Magnetic moments of RbMnHfF7 (Cmcm)

The starting structure is that of RbMnZrF7 (Cmcm), with Zr replaced by Hf.

Method
VASP relaxed the atoms and the lattice in PBE+U, with PBE PAW potentials (F, Mn_pv, Rb_sv, Hf_pv), a 520 eV cutoff, Gaussian smearing of 0.05 eV, U = 3.9 eV on Mn d and 4×4×3 k-points along the computed cell's own vectors. r2SCAN was run once at that geometry, with no U, from the same starting spins. The spins are collinear and spin–orbit coupling is left out, so no moment has an orbital part. An atom's moment is the part within a sphere round it, so the atoms' moments needn't add up to the cell's. In a test, such moments on V to Ni lay typically 0.2 to 0.4 μB from measured ordered moments. In a test, a search of spin orders like the one below ended with antiparallel spins for three in four known antiferromagnets, and with parallel ones for seven in eight ferromagnets.

Computing times, on virtual CPUs of a shared server
Method | k-points | Work | Runs | Total CPU time
PBE+U (VASP) | 4×4×3 | 1 cell of 20 atoms, relaxed | 3 | 59 min
r2SCAN (VASP) | 4×4×3 | 1 cell of 20 atoms, fixed geometry | 1 | 46 min
A total includes any relaxation, mostly from another method's geometry, and further runs for band edges, spin states, other properties or references, whose cells and meshes can differ.

The PBE+U formation energy is against the pure elements, each relaxed by the same method but with no U on Mn. It includes the fitted corrections of Wang et al. (2021) that the Materials Project uses: −0.462 eV for each F and −1.668 eV for each Mn. In a test on known compounds, such values lay typically 0.05 eV per atom from measured enthalpies, and over 0.18 in one case of ten. It doesn't show whether the crystal is stable against other compounds.

Results
Net spin moment of the 20-atom cell: PBE+U gives 10.00 μB, r2SCAN gives 10.00 μB
Formation energy: PBE+U gives −3.661 eV/atom
Volume: PBE+U gives 15.66 Å³ per atom

In PBE+U the state given has parallel spins, and a gap at the computed k-points. Its spins started with sizes of 5 μB on Mn. The crystal was first relaxed from a start with parallel spins, and one other pattern of signs was then tried at that geometry. The first state is the one given. The other had antiparallel spins that cancel, and lay within 1 meV per atom of Mn of it, above or below. So small a difference leaves the true order open. The relaxation kept the symmetry of the atoms and their starting spins. Any distortions of under 0.02 Å were then averaged out.

Structure
The crystal is orthorhombic (Cmcm). Its 20-atom cell in JSON:
{"lattice_angstrom": [[3.361, -5.5687, 0.0], [3.361, 5.5687, 0.0], [0.0, 0.0, 8.3654]], "species": ["F", "F", "F", "F", "F", "F", "F", "F", "F", "F", "F", "F", "F", "F", "Mn", "Mn", "Rb", "Rb", "Hf", "Hf"], "fractional": [[0.8429, 0.5589, 0.75], [0.1571, 0.441, 0.25], [0.1644, 0.4738, 0.75], [0.8023, 0.1977, 0.4914], [0.441, 0.1571, 0.75], [0.8023, 0.1977, 0.0086], [0.1977, 0.8023, 0.9914], [0.8356, 0.5262, 0.25], [0.5589, 0.8429, 0.25], [0.9932, 0.0068, 0.25], [0.0068, 0.9932, 0.75], [0.1977, 0.8023, 0.5086], [0.5262, 0.8356, 0.75], [0.4738, 0.1644, 0.25], [0.1905, 0.8095, 0.25], [0.8095, 0.1905, 0.75], [0.5, 0.5, 0.5], [0.5, 0.5, 0.0], [0.8095, 0.1905, 0.25], [0.1905, 0.8095, 0.75]]}

Spin moments in μB, in the same order of atoms:
PBE+U: 0.01 0.01 0.02 0.02 0.01 0.02 0.02 0.02 0.01 0.02 0.02 0.02 0.02 0.02 4.70 4.70 0.00 0.00 0.02 0.02
r2SCAN: 0.02 0.02 0.02 0.02 0.02 0.02 0.02 0.02 0.02 0.02 0.02 0.02 0.02 0.02 4.65 4.65 0.00 0.00 0.02 0.02